Relaxed structures: Zn2InAl2

In Zn2InAl2, every In atom was replaced by Mg, Ga or Cd. Each began in the structure of Zn2InAl2, and the atoms and the lattice relaxed within its symmetry.

Zn2InAl2 (I4/mmm), relaxed in vdW-DF-cx (VASP):
{"group": "I4/mmm", "cell": {"a": 3.982, "c": 11.593}, "sites": [["Al", "4d", 0, 0.5, 0.25], ["In", "2a", 0, 0, 0], ["Zn", "4e", 0, 0, 0.3954]]}

Zn2InAl2 (I4/mmm), relaxed in MS-B86bl (VASP):
{"group": "I4/mmm", "cell": {"a": 3.995, "c": 11.594}, "sites": [["Al", "4d", 0, 0.5, 0.25], ["In", "2a", 0, 0, 0], ["Zn", "4e", 0, 0, 0.3951]]}

Zn2InAl2 (I4/mmm), relaxed in HISS (our DFT code):
{"group": "I4/mmm", "cell": {"a": 3.993, "c": 11.645}, "sites": [["Al", "4d", 0, 0.5, 0.25], ["In", "2a", 0, 0, 0], ["Zn", "4e", 0, 0, 0.3961]]}

Zn2InAl2 (I4/mmm), relaxed in HSE06 (our DFT code):
{"group": "I4/mmm", "cell": {"a": 4.01, "c": 11.719}, "sites": [["Al", "4d", 0, 0.5, 0.25], ["In", "2a", 0, 0, 0], ["Zn", "4e", 0, 0, 0.396]]}

Zn2InAl2 (I4/mmm), relaxed in LDA (CP2K):
{"group": "I4/mmm", "cell": {"a": 3.924, "c": 11.394}, "sites": [["Al", "4d", 0, 0.5, 0.25], ["In", "2a", 0, 0, 0], ["Zn", "4e", 0, 0, 0.3952]]}

Zn2MgAl2 (I4/mmm), relaxed in vdW-DF-cx (VASP):
{"group": "I4/mmm", "cell": {"a": 3.887, "c": 11.671}, "sites": [["Al", "4d", 0, 0.5, 0.25], ["Mg", "2a", 0, 0, 0], ["Zn", "4e", 0, 0, 0.3977]]}

Zn2MgAl2 (I4/mmm), relaxed in MS-B86bl (VASP):
{"group": "I4/mmm", "cell": {"a": 3.898, "c": 11.705}, "sites": [["Al", "4d", 0, 0.5, 0.25], ["Mg", "2a", 0, 0, 0], ["Zn", "4e", 0, 0, 0.398]]}

Zn2MgAl2 (I4/mmm), relaxed in r2SCAN+SOC (our DFT code):
{"group": "I4/mmm", "cell": {"a": 3.882, "c": 11.625}, "sites": [["Al", "4d", 0, 0.5, 0.25], ["Mg", "2a", 0, 0, 0], ["Zn", "4e", 0, 0, 0.3975]]}

Zn2MgAl2 (I4/mmm), relaxed in HISS (our DFT code):
{"group": "I4/mmm", "cell": {"a": 3.892, "c": 11.808}, "sites": [["Al", "4d", 0, 0.5, 0.25], ["Mg", "2a", 0, 0, 0], ["Zn", "4e", 0, 0, 0.3977]]}

Zn2MgAl2 (I4/mmm), relaxed in HSE06 (our DFT code):
{"group": "I4/mmm", "cell": {"a": 3.901, "c": 11.864}, "sites": [["Al", "4d", 0, 0.5, 0.25], ["Mg", "2a", 0, 0, 0], ["Zn", "4e", 0, 0, 0.3978]]}

Zn2MgAl2 (I4/mmm), relaxed in LDA (CP2K):
{"group": "I4/mmm", "cell": {"a": 3.844, "c": 11.541}, "sites": [["Al", "4d", 0, 0.5, 0.25], ["Mg", "2a", 0, 0, 0], ["Zn", "4e", 0, 0, 0.397]]}

Zn2GaAl2 (I4/mmm), unstable to distortion according to a learned potential, relaxed in PBEsol (our DFT code):
{"group": "I4/mmm", "cell": {"a": 3.886, "c": 11.522}, "sites": [["Al", "4d", 0, 0.5, 0.25], ["Ga", "2a", 0, 0, 0], ["Zn", "4e", 0, 0, 0.3975]]}

Zn2GaAl2 (I4/mmm), unstable to distortion according to a learned potential, relaxed in vdW-DF-cx (VASP):
{"group": "I4/mmm", "cell": {"a": 3.905, "c": 11.598}, "sites": [["Al", "4d", 0, 0.5, 0.25], ["Ga", "2a", 0, 0, 0], ["Zn", "4e", 0, 0, 0.3974]]}

Zn2GaAl2 (I4/mmm), unstable to distortion according to a learned potential, relaxed in r2SCAN+SOC (our DFT code):
{"group": "I4/mmm", "cell": {"a": 3.903, "c": 11.543}, "sites": [["Al", "4d", 0, 0.5, 0.25], ["Ga", "2a", 0, 0, 0], ["Zn", "4e", 0, 0, 0.3972]]}

Zn2GaAl2 (I4/mmm), unstable to distortion according to a learned potential, relaxed in HISS (our DFT code):
{"group": "I4/mmm", "cell": {"a": 3.907, "c": 11.752}, "sites": [["Al", "4d", 0, 0.5, 0.25], ["Ga", "2a", 0, 0, 0], ["Zn", "4e", 0, 0, 0.3981]]}

Zn2GaAl2 (I4/mmm), unstable to distortion according to a learned potential, relaxed in HSE06 (our DFT code):
{"group": "I4/mmm", "cell": {"a": 3.918, "c": 11.847}, "sites": [["Al", "4d", 0, 0.5, 0.25], ["Ga", "2a", 0, 0, 0], ["Zn", "4e", 0, 0, 0.3981]]}

Zn2GaAl2 (I4/mmm), unstable to distortion according to a learned potential, relaxed in LDA (CP2K):
{"group": "I4/mmm", "cell": {"a": 3.85, "c": 11.387}, "sites": [["Al", "4d", 0, 0.5, 0.25], ["Ga", "2a", 0, 0, 0], ["Zn", "4e", 0, 0, 0.397]]}

Zn2CdAl2 (I4/mmm), relaxed in PBEsol (our DFT code):
{"group": "I4/mmm", "cell": {"a": 3.888, "c": 11.757}, "sites": [["Al", "4d", 0, 0.5, 0.25], ["Cd", "2a", 0, 0, 0], ["Zn", "4e", 0, 0, 0.3983]]}

Zn2CdAl2 (I4/mmm), relaxed in vdW-DF-cx (VASP):
{"group": "I4/mmm", "cell": {"a": 3.906, "c": 11.807}, "sites": [["Al", "4d", 0, 0.5, 0.25], ["Cd", "2a", 0, 0, 0], ["Zn", "4e", 0, 0, 0.3982]]}

Zn2CdAl2 (I4/mmm), relaxed in r2SCAN+SOC (our DFT code):
{"group": "I4/mmm", "cell": {"a": 3.912, "c": 11.784}, "sites": [["Al", "4d", 0, 0.5, 0.25], ["Cd", "2a", 0, 0, 0], ["Zn", "4e", 0, 0, 0.3978]]}

Zn2CdAl2 (I4/mmm), relaxed in HISS (our DFT code):
{"group": "I4/mmm", "cell": {"a": 3.908, "c": 11.99}, "sites": [["Al", "4d", 0, 0.5, 0.25], ["Cd", "2a", 0, 0, 0], ["Zn", "4e", 0, 0, 0.3984]]}

Zn2CdAl2 (I4/mmm), relaxed in HSE06 (our DFT code):
{"group": "I4/mmm", "cell": {"a": 3.923, "c": 12.048}, "sites": [["Al", "4d", 0, 0.5, 0.25], ["Cd", "2a", 0, 0, 0], ["Zn", "4e", 0, 0, 0.3983]]}

Zn2CdAl2 (I4/mmm), relaxed in LDA (CP2K):
{"group": "I4/mmm", "cell": {"a": 3.852, "c": 11.622}, "sites": [["Al", "4d", 0, 0.5, 0.25], ["Cd", "2a", 0, 0, 0], ["Zn", "4e", 0, 0, 0.3978]]}

Zn2CdAl2 (I4/mmm), held on the lattice of Zn2InAl2, relaxed in r2SCAN (our DFT code):
{"group": "I4/mmm", "cell": {"a": 3.982, "c": 11.553}, "sites": [["Al", "4d", 0, 0.5, 0.25], ["Cd", "2a", 0, 0, 0], ["Zn", "4e", 0, 0, 0.3962]]}

Zn2CdAl2 (I4/mmm), held on the lattice of Zn2InAl2, relaxed in PBEsol (our DFT code):
{"group": "I4/mmm", "cell": {"a": 3.965, "c": 11.522}, "sites": [["Al", "4d", 0, 0.5, 0.25], ["Cd", "2a", 0, 0, 0], ["Zn", "4e", 0, 0, 0.3966]]}

Zn2CdAl2 (I4/mmm), held on the lattice of Zn2InAl2, relaxed in vdW-DF-cx (VASP):
{"group": "I4/mmm", "cell": {"a": 3.982, "c": 11.593}, "sites": [["Al", "4d", 0, 0.5, 0.25], ["Cd", "2a", 0, 0, 0], ["Zn", "4e", 0, 0, 0.3966]]}

Zn2CdAl2 (I4/mmm), held on the lattice of Zn2InAl2, relaxed in r2SCAN+SOC (our DFT code):
{"group": "I4/mmm", "cell": {"a": 3.979, "c": 11.558}, "sites": [["Al", "4d", 0, 0.5, 0.25], ["Cd", "2a", 0, 0, 0], ["Zn", "4e", 0, 0, 0.3963]]}

Zn2CdAl2 (I4/mmm), held on the lattice of Zn2InAl2, relaxed in HISS (our DFT code):
{"group": "I4/mmm", "cell": {"a": 3.993, "c": 11.644}, "sites": [["Al", "4d", 0, 0.5, 0.25], ["Cd", "2a", 0, 0, 0], ["Zn", "4e", 0, 0, 0.3967]]}

Zn2CdAl2 (I4/mmm), held on the lattice of Zn2InAl2, relaxed in HSE06 (our DFT code):
{"group": "I4/mmm", "cell": {"a": 4.009, "c": 11.719}, "sites": [["Al", "4d", 0, 0.5, 0.25], ["Cd", "2a", 0, 0, 0], ["Zn", "4e", 0, 0, 0.3966]]}

Zn2CdAl2 (I4/mmm), held on the lattice of Zn2InAl2, relaxed in LDA (CP2K):
{"group": "I4/mmm", "cell": {"a": 3.924, "c": 11.395}, "sites": [["Al", "4d", 0, 0.5, 0.25], ["Cd", "2a", 0, 0, 0], ["Zn", "4e", 0, 0, 0.3962]]}
